Sb2SiO5 (Cmc21)

Sb2SiO5 was built from Bi2SiO5 (Cmc21) by replacing Bi by Sb.

The geometry is from PBE (VASP, 520 eV cutoff) under symmetry constraints. Single-point runs followed with the hybrid HSE06@PBE (GPAW). Values from the machine-learned potential SevenNet-l3i5 follow a separate relaxation.

Computing times, on virtual CPUs of a shared server
Method | k-points | One run
PBE (VASP) | 5×5×5 | not given
mBJ (VASP) | 5×5×5 | not given
HSE06@PBE (GPAW) | 3×3×3 | 6.4 min on 8 CPUs
SevenNet-l3i5 | n/a | under 1 s on 1 CPU
One run is the wall time to compute the 16-atom cell from scratch, at fixed geometry with those k-points, plus any analysis of its bands, orbitals and charges, which differs between methods.

The HSE06@PBE k-mesh misses a band edge, which was reached by a step of 0.08 eV along the PBE bands.

The crystal is orthorhombic (Cmc21). Its primitive cell in POSCAR format:
Sb2SiO5
1.0
0 7.7505 -2.6779
0 7.7505 2.6779
5.3908 0 0
O Si Sb
10 2 4
Direct
0.2917 0.1803 0.0238
0.7083 0.8197 0.5238
0.1803 0.2917 0.5238
0.8197 0.7083 0.0238
0.7546 0.068 0.8363
0.2454 0.932 0.3363
0.4724 0.5276 0.0417
0.5276 0.4724 0.5417
0.932 0.2454 0.8363
0.068 0.7546 0.3363
0.6789 0.3211 0.8098
0.3211 0.6789 0.3098
0.637 0.0343 0.2133
0.363 0.9657 0.7133
0.0343 0.637 0.7133
0.9657 0.363 0.2133

Property | Method and value
Band gap (eV) | PBE gives 2.60, HSE06@PBE gives 3.70
Formation energy (eV/atom) | PBE gives −1.835, SevenNet-l3i5 gives −1.821
Volume per atom (Å³) | PBE gives 13.99, SevenNet-l3i5 gives 14.03
Harmonic-mean electron mass (m_e) | PBE gives 0.404
Harmonic-mean hole mass (m_e) | PBE gives 2.06

In PBE the valence edge is mainly O p and Sb s. Local-orbital LDA in the program SIESTA disagrees on the harmonic-mean hole mass, giving 1.12 m_e.

At 0 K, SevenNet-l3i5 finds it unstable, with imaginary vibration at the zone centre (down to 33i cm⁻¹).